Relaxed structures: Ca8RhAg2

Films of Ca8RhAg2 were cut with (100) or (110) faces. Each has the bulk's composition, and bare surfaces. Indices refer to the conventional cell of the ordered crystal (C2/m). The in-plane lattice was held at the bulk's, and all atoms relaxed.

Ca8RhAg2 (C2/m), relaxed in PBEsol (VASP):
{"group": "C2/m", "cell": {"a": 18.286, "b": 5.24, "c": 7.069, "beta": 107.82}, "sites": [["Ag", "4i", 0.1833, 0.5, 0.7099], ["Ca", "4i", 0.0274, 0.5, 0.8013], ["Ca", "4i", 0.09, 0, 0.4189], ["Ca", "4i", 0.1555, 0, 0.9595], ["Ca", "4i", 0.2066, 0.5, 0.3063], ["Rh", "2a", 0, 0, 0]]}

The (100) surface of Ca8RhAg2 (C2/m), 8.7 Å film, relaxed in r2SCAN (VASP):
11
Lattice="5.3152 0 0 0 7.1585 0 0 0 20.1967" pbc="T T F"
Ca 0 3.945 6.003
Ca 2.658 1.48 7.499
Ag 0 6.543 7.546
Ca 2.658 5.107 8.346
Ca 0 1.22 9.888
Rh 2.658 2.832 10.098
Ca 0 4.444 10.309
Ca 2.658 0.557 11.851
Ca 2.658 4.184 12.697
Ag 0 6.279 12.651
Ca 0 1.718 14.193

The (100) surface of Ca8RhAg2 (C2/m), 8.7 Å film, relaxed in PBEsol (VASP):
11
Lattice="5.2405 0 0 0 7.069 0 0 0 20.1967" pbc="T T F"
Ca 0 3.845 6.114
Ca 2.62 1.451 7.553
Ag 0 6.476 7.555
Ca 2.62 5.056 8.357
Ca 0 1.198 9.906
Rh 2.62 2.797 10.098
Ca 0 4.395 10.291
Ca 2.62 0.537 11.84
Ca 2.62 4.142 12.644
Ag 0 6.186 12.642
Ca 0 1.748 14.083

The (110) surface of Ca8RhAg2 (C2/m), 10.0 Å film, relaxed in r2SCAN (VASP):
22
Lattice="7.1585 0.0142 0 -2.8137 9.2634 0 0 0 22.7592" pbc="T T F"
Ca 1.121 0.334 6.604
Ca 3.41 6.296 7.229
Ag 0.271 6.936 7.602
Ca -0.735 3.86 7.66
Ca 2.672 2.95 8.588
Ca 4.985 0.047 8.671
Rh 0.26 1.531 8.984
Ca -1.447 8.195 9.763
Ag 4.259 5.451 10.105
Ca 1.175 5.743 10.392
Ca 5.607 2.787 11.005
Ca 1.56 1.844 11.754
Ca 3.179 8.152 12.367
Ag 0.095 8.444 12.654
Ca -1.357 5.686 12.996
Rh -0.251 3.086 13.775
Ca 2.182 4.584 14.088
Ca 4.495 1.681 14.171
Ca 0.744 0.757 15.099
Ag 4.083 6.959 15.158
Ca 0.944 7.599 15.53
Ca -1.111 4.283 16.155

The (110) surface of Ca8RhAg2 (C2/m), 10.0 Å film, relaxed in PBEsol (VASP):
22
Lattice="7.069 -0.0003 0 -2.7969 9.0903 0 0 0 22.7592" pbc="T T F"
Ca 1.104 0.315 6.673
Ca 3.371 6.161 7.297
Ag 0.246 6.786 7.638
Ca -0.744 3.767 7.7
Ca 2.639 2.888 8.62
Ca 4.909 0.007 8.735
Rh 0.25 1.495 9.032
Ca -1.445 8.028 9.787
Ag 4.147 5.333 10.161
Ca 1.115 5.612 10.406
Ca 5.515 2.703 11.018
Ca 1.554 1.824 11.742
Ca 3.157 8.006 12.353
Ag 0.125 8.284 12.598
Ca -1.352 5.59 12.972
Rh -0.25 3.033 13.727
Ca 2.16 4.521 14.024
Ca 4.43 1.64 14.139
Ca 0.744 0.761 15.059
Ag 4.026 6.832 15.121
Ca 0.901 7.457 15.462
Ca -1.104 4.213 16.086
